Relaxed structures: Bi4As2Se3

A uniaxial stress strained Bi4As2Se3 along [1-100]. Positive strain is tensile. Indices refer to the conventional cell of the ordered crystal (P-3m1). The atoms and the rest of the lattice relaxed, so that the only stress is the imposed one.

Bi4As2Se3 (P-3m1), relaxed in rev-vdW-DF2 (VASP):
{"group": "P-3m1", "cell": {"a": 4.204, "c": 16.56}, "sites": [["As", "2d", "1/3", "2/3", 0.7868], ["Bi", "2c", 0, 0, 0.3309], ["Bi", "2d", "1/3", "2/3", 0.1164], ["Se", "1a", 0, 0, 0], ["Se", "2d", "1/3", "2/3", 0.4249]]}

Bi4As2Se3 (P-3m1), -1.5% uniaxial strain along [1-100], relaxed in HSE06+D3 (VASP):
{"group": "C2/m", "cell": {"a": 7.091, "b": 4.172, "c": 16.83, "beta": 90.52}, "sites": [["As", "4i", 0.1672, 0.5, 0.7915], ["Bi", "4i", 0.0018, 0, 0.6751], ["Bi", "4i", 0.1653, 0.5, 0.1147], ["Se", "2a", 0, 0, 0], ["Se", "4i", 0.1661, 0.5, 0.4155]]}

Bi4As2Se3 (P-3m1), -1.5% uniaxial strain along [1-100], relaxed in rev-vdW-DF2 (VASP):
{"group": "C2/m", "cell": {"a": 7.172, "b": 4.22, "c": 16.655, "beta": 90.53}, "sites": [["As", "4i", 0.1668, 0.5, 0.7869], ["Bi", "4i", 0.0004, 0, 0.6694], ["Bi", "4i", 0.166, 0.5, 0.1164], ["Se", "2a", 0, 0, 0], ["Se", "4i", 0.1667, 0.5, 0.4248]]}

Bi4As2Se3 (P-3m1), -1.5% uniaxial strain along [1-100], relaxed in r2SCAN+D3(BJ) (VASP):
{"group": "C2/m", "cell": {"a": 7.114, "b": 4.186, "c": 16.786, "beta": 90.54}, "sites": [["As", "4i", 0.167, 0.5, 0.79], ["Bi", "4i", 0.0012, 0, 0.6735], ["Bi", "4i", 0.1655, 0.5, 0.1153], ["Se", "2a", 0, 0, 0], ["Se", "4i", 0.1665, 0.5, 0.4183]]}

Bi4As2Se3 (P-3m1), -0.75% uniaxial strain along [1-100], relaxed in HSE06+D3 (VASP):
{"group": "C2/m", "cell": {"a": 7.145, "b": 4.164, "c": 16.798, "beta": 90.26}, "sites": [["As", "4i", 0.1669, 0.5, 0.7916], ["Bi", "4i", 0.0009, 0, 0.6752], ["Bi", "4i", 0.1659, 0.5, 0.1146], ["Se", "2a", 0, 0, 0], ["Se", "4i", 0.1664, 0.5, 0.4153]]}

Bi4As2Se3 (P-3m1), -0.75% uniaxial strain along [1-100], relaxed in rev-vdW-DF2 (VASP):
{"group": "C2/m", "cell": {"a": 7.227, "b": 4.211, "c": 16.61, "beta": 90.26}, "sites": [["As", "4i", 0.1667, 0.5, 0.7868], ["Bi", "4i", 0.0002, 0, 0.6693], ["Bi", "4i", 0.1663, 0.5, 0.1164], ["Se", "2a", 0, 0, 0], ["Se", "4i", 0.1667, 0.5, 0.4249]]}

Bi4As2Se3 (P-3m1), -0.75% uniaxial strain along [1-100], relaxed in r2SCAN+D3(BJ) (VASP):
{"group": "C2/m", "cell": {"a": 7.168, "b": 4.177, "c": 16.741, "beta": 90.27}, "sites": [["As", "4i", 0.1669, 0.5, 0.79], ["Bi", "4i", 0.0006, 0, 0.6734], ["Bi", "4i", 0.1661, 0.5, 0.1153], ["Se", "2a", 0, 0, 0], ["Se", "4i", 0.1666, 0.5, 0.4183]]}

Bi4As2Se3 (P-3m1), +0.75% uniaxial strain along [1-100], relaxed in HSE06+D3 (VASP):
{"group": "C2/m", "cell": {"a": 7.253, "b": 4.149, "c": 16.706, "beta": 90.25}, "sites": [["As", "4i", 0.1664, 0.5, 0.2084], ["Bi", "4i", 0.0012, 0, 0.6749], ["Bi", "4i", 0.1675, 0.5, 0.8853], ["Se", "2a", 0, 0, 0], ["Se", "4i", 0.1671, 0.5, 0.5847]]}

Bi4As2Se3 (P-3m1), +0.75% uniaxial strain along [1-100], relaxed in rev-vdW-DF2 (VASP):
{"group": "C2/m", "cell": {"a": 7.336, "b": 4.197, "c": 16.508, "beta": 90.24}, "sites": [["As", "4i", 0.1666, 0.5, 0.2133], ["Bi", "4i", 0.0003, 0, 0.6689], ["Bi", "4i", 0.167, 0.5, 0.8835], ["Se", "2a", 0, 0, 0], ["Se", "4i", 0.1668, 0.5, 0.5749]]}

Bi4As2Se3 (P-3m1), +0.75% uniaxial strain along [1-100], relaxed in r2SCAN+D3(BJ) (VASP):
{"group": "C2/m", "cell": {"a": 7.276, "b": 4.162, "c": 16.645, "beta": 90.25}, "sites": [["As", "4i", 0.1664, 0.5, 0.2101], ["Bi", "4i", 0.0009, 0, 0.6731], ["Bi", "4i", 0.1674, 0.5, 0.8846], ["Se", "2a", 0, 0, 0], ["Se", "4i", 0.1669, 0.5, 0.5815]]}

Bi4As2Se3 (P-3m1), +1.5% uniaxial strain along [1-100], relaxed in HSE06+D3 (VASP):
{"group": "C2/m", "cell": {"a": 7.307, "b": 4.141, "c": 16.662, "beta": 90.5}, "sites": [["As", "4i", 0.1661, 0.5, 0.2084], ["Bi", "4i", 0.003, 0, 0.6747], ["Bi", "4i", 0.1685, 0.5, 0.8852], ["Se", "2a", 0, 0, 0], ["Se", "4i", 0.1678, 0.5, 0.5846]]}

Bi4As2Se3 (P-3m1), +1.5% uniaxial strain along [1-100], relaxed in rev-vdW-DF2 (VASP):
{"group": "C2/m", "cell": {"a": 7.391, "b": 4.19, "c": 16.46, "beta": 90.49}, "sites": [["As", "4i", 0.1664, 0.5, 0.2134], ["Bi", "4i", 0.0008, 0, 0.6687], ["Bi", "4i", 0.1676, 0.5, 0.8835], ["Se", "2a", 0, 0, 0], ["Se", "4i", 0.1668, 0.5, 0.5748]]}

Bi4As2Se3 (P-3m1), +1.5% uniaxial strain along [1-100], relaxed in r2SCAN+D3(BJ) (VASP):
{"group": "C2/m", "cell": {"a": 7.33, "b": 4.155, "c": 16.598, "beta": 90.5}, "sites": [["As", "4i", 0.1661, 0.5, 0.2101], ["Bi", "4i", 0.0023, 0, 0.6729], ["Bi", "4i", 0.1683, 0.5, 0.8845], ["Se", "2a", 0, 0, 0], ["Se", "4i", 0.1674, 0.5, 0.5815]]}

Bi4As2Se3 (P-3m1), +1.5% uniaxial strain along [1-100], other dimensions held, relaxed in HSE06+D3 (VASP):
{"group": "C2/m", "cell": {"a": 7.307, "b": 4.156, "c": 16.753, "beta": 90.0}, "sites": [["As", "4i", 0.1636, 0.5, 0.2074], ["Bi", "4i", 0.0067, 0, 0.6761], ["Bi", "4i", 0.1696, 0.5, 0.8857], ["Se", "2a", 0, 0, 0], ["Se", "4i", 0.1727, 0.5, 0.5866]]}
